Trigonal YMn12B6 from first principles

The starting structure is that of LaCo12B6 (R-3m), with Co replaced by Mn, and La replaced by Y.

Method
VASP relaxed the atoms and the lattice in PBE, with PBE PAW potentials (B, Mn_pv, Y_sv), a 520 eV cutoff, Gaussian smearing of 0.1 eV and 5×5×5 k-points along the computed cell's own vectors. The spins are collinear and spin–orbit coupling is left out, so no moment has an orbital part. An atom's moment is the part within a sphere round it, so the atoms' moments needn't add up to the cell's. In a test, such moments on V to Ni lay typically 0.2 to 0.4 μB from measured ordered moments. In a test, a search of spin orders like the one below ended with antiparallel spins for three in four known antiferromagnets, and with parallel ones for seven in eight ferromagnets.

Computing times, on virtual CPUs of a shared Intel Xeon server
Method | k-points | Work | Runs | Total CPU time
PBE (VASP) | 5×5×5 | 1 cell of 19 atoms, relaxed | 7 | 5.3 h
A total includes any relaxation, mostly from another method's geometry, and further runs for band edges, spin states, other properties or references, whose cells and meshes can differ.

The PBE formation energy is against the pure elements, each relaxed by the same method, and has no fitted corrections. In a test on known compounds, such values lay typically 0.05 eV per atom from measured enthalpies, and over 0.18 in one case of ten. It doesn't show whether the crystal is stable against other compounds.

Structure
The crystal is trigonal (R-3m). Its 19-atom cell in JSON:
{"lattice_angstrom": [[4.7679, 2.7527, 2.4873], [-4.7679, 2.7527, 2.4873], [0.0, -5.5055, 2.4873]], "species": ["B", "B", "B", "B", "B", "B", "Mn", "Mn", "Mn", "Mn", "Mn", "Mn", "Mn", "Mn", "Mn", "Mn", "Mn", "Mn", "Y"], "fractional": [[0.2902, 0.7594, 0.7594], [0.7594, 0.2902, 0.7594], [0.7594, 0.7594, 0.2902], [0.7098, 0.2406, 0.2406], [0.2406, 0.7098, 0.2406], [0.2406, 0.2406, 0.7098], [0.8761, 0.5, 0.1239], [0.1239, 0.8761, 0.5], [0.5, 0.1239, 0.8761], [0.8761, 0.1239, 0.5], [0.5, 0.8761, 0.1239], [0.1239, 0.5, 0.8761], [0.8185, 0.5502, 0.5502], [0.5502, 0.8185, 0.5502], [0.5502, 0.5502, 0.8185], [0.1815, 0.4498, 0.4498], [0.4498, 0.1815, 0.4498], [0.4498, 0.4498, 0.1815], [0.0, 0.0, 0.0]]}

Spin moments in μB, in the same order of atoms:
PBE: −0.06 −0.06 −0.06 −0.06 −0.06 −0.06 0.36 0.36 0.36 0.36 0.36 0.36 1.59 1.59 1.59 1.59 1.59 1.59 −0.09

Results
Property | Method and value
Net spin moment of the 19-atom cell | PBE gives 11.33 μB
Formation energy | PBE gives −0.269 eV/atom
Volume | PBE gives 10.31 Å³ per atom

In PBE the state given has parallel spins, and no gap or one of under 0.1 eV. Its spins started with sizes of 4 μB on Mn. The crystal was first relaxed from a start with parallel spins, and two other patterns of signs were then tried at that geometry. The first state is the one given. The nearest other had antiparallel spins that cancel, and lay 11 meV per atom of Mn above it. An order that wasn't tried may lie lower. The relaxation kept the symmetry of the atoms and their starting spins. Any distortions of under 0.02 Å were then averaged out.